Crystal record: CaZn2Si2 (P63/mmc)

This crystal was modelled from CaAl2Si2 (P63/mmc) by replacing Al by Zn.

PBEsol: plane-wave DFT (our DFT code), gave the structure
HSE06: hybrid DFT (our DFT code), at the PBEsol geometry
PET-OMAD-S: machine-learned potential, relaxed for itself
HISS: hybrid DFT (our DFT code), at the PBEsol geometry

Computing times, on virtual CPUs of a shared AMD EPYC server
Method | k-points | One run
PBEsol (our DFT code) | 9×9×2 | 24 s on 1 CPU
MS0 (VASP) | 9×9×2 | not given
r2SCAN (VASP) | 9×9×2 | not given
HSE06 (our DFT code) | 9×9×2 | 44 s on 4 CPUs
HISS (our DFT code) | 9×9×2 | 42 s on 4 CPUs
PET-OMAD-S | n/a | under 1 s on 1 CPU
One run is the wall time to compute the 10-atom cell from scratch, at fixed geometry with those k-points, plus any analysis of its bands, orbitals and charges, which differs between methods.

A machine-learned potential finds that this structure, once disturbed, distorts and gains at least 112 meV per atom. In a related crystal, the density of states at E_F still moved on a denser k-mesh. HSE06 tends to make a metal's bands too wide and its moments too large, so a GGA is often nearer to measurement. HISS tends to make a metal's bands too wide and its moments too large, so a GGA is often nearer to measurement. HISS is a doubly range-separated hybrid on PBE, with exact exchange only at middle range. The density of states is a broadened average over interpolated bands, and can be 20% or more from the value at the Fermi level itself.

Property | Method and value
Formation energy (eV/atom) | PBEsol gives −0.125, PET-OMAD-S gives −0.121
Volume per atom (Å³) | PBEsol gives 19.55, PET-OMAD-S gives 19.46
Density of states at E_F (states/eV per atom) | PBEsol gives 0.45, HSE06 gives 0.36, HISS gives 0.35
Highest phonon at Γ (cm⁻¹) | PBEsol gives 310, PET-OMAD-S gives 305

It has no band gap in PBEsol. It has none in HSE06 or HISS either.

A sample of this composition has been made, with a cell that fits I4/mmm (Kranenberg et al., 2002).

At 0 K, PBEsol finds it unstable, with imaginary vibration at the zone centre (down to 56i cm⁻¹).

data_CaZn2Si2
_symmetry_space_group_name_H-M 'P63/mmc'
_symmetry_Int_Tables_number 194
_cell_length_a 4.148
_cell_length_b 4.148
_cell_length_c 13.12
_cell_angle_alpha 90
_cell_angle_beta 90
_cell_angle_gamma 120
loop_
_atom_site_label
_atom_site_fract_x
_atom_site_fract_y
_atom_site_fract_z
Zn1 0.3333 0.6667 0.0812
Si1 0.6667 0.3333 0.1127
Ca1 0 0 0.25